Relaxed structures: FePdTe4

In FePdTe4, a fraction x of the Pd atoms was replaced by Pt. Every composition used one cell of 12 atoms with 2 of these sites, and the atoms and the lattice relaxed.

FePdTe4 (P2/m), spin-polarized, relaxed in PBEsol (VASP):
{"group": "P2/m", "cell": {"a": 5.321, "b": 3.807, "c": 6.798, "beta": 91.82}, "sites": [["Fe", "1a", 0, 0, 0], ["Pd", "1f", 0, 0.5, 0.5], ["Te", "2m", 0.256, 0, 0.3172], ["Te", "2n", 0.2523, 0.5, 0.8563]]}

FePtTe4 (P2/m), spin-polarized, relaxed in PBEsol (VASP):
{"group": "P2/m", "cell": {"a": 5.317, "b": 3.86, "c": 6.764, "beta": 90.65}, "sites": [["Fe", "1a", 0, 0, 0], ["Pt", "1f", 0, 0.5, 0.5], ["Te", "2m", 0.2554, 0, 0.3178], ["Te", "2n", 0.2494, 0.5, 0.851]]}
